Relaxed structures: CeNi2B2C

Films of CeNi2B2C with (100) faces were cut to different thicknesses. Each has the bulk's composition, and bare surfaces. Indices refer to the conventional cell of the ordered crystal (I4/mmm). The in-plane lattice was held at the bulk's, and all atoms relaxed.

The (100) surface of CeNi2B2C (I4/mmm), 3.6 Å film, relaxed in PBEsol (GPAW):
12
Lattice="10.1266 0 0 0 3.5907 0 0 0 14.7979" pbc="T T F"
C 0 1.795 6.446
B 1.476 1.795 6.535
B 8.651 1.795 6.535
Ni 2.405 0 6.632
Ni 7.722 0 6.632
Ce 5.063 1.795 6.782
Ce 0 0 8.016
Ni 2.659 1.795 8.166
Ni 7.468 1.795 8.166
B 3.588 0 8.263
B 6.539 0 8.263
C 5.063 0 8.352

The (100) surface of CeNi2B2C (I4/mmm), 5.4 Å film, spin-polarized, relaxed in PBEsol (GPAW):
18
Lattice="10.1266 0 0 0 3.5907 0 0 0 16.5959" pbc="T T F"
C 0 1.795 6.431
B 1.451 1.795 6.59
Ce 5.063 1.795 6.586
B 8.676 1.795 6.59
Ni 2.402 0 6.653
Ni 7.724 0 6.653
Ce 0 0 8.298
B 3.555 0 8.298
C 5.063 0 8.298
B 6.572 0 8.298
Ni 2.559 1.795 8.298
Ni 7.567 1.795 8.298
Ni 2.402 0 9.943
Ni 7.724 0 9.943
B 1.451 1.795 10.005
Ce 5.063 1.795 10.01
B 8.676 1.795 10.005
C 0 1.795 10.165
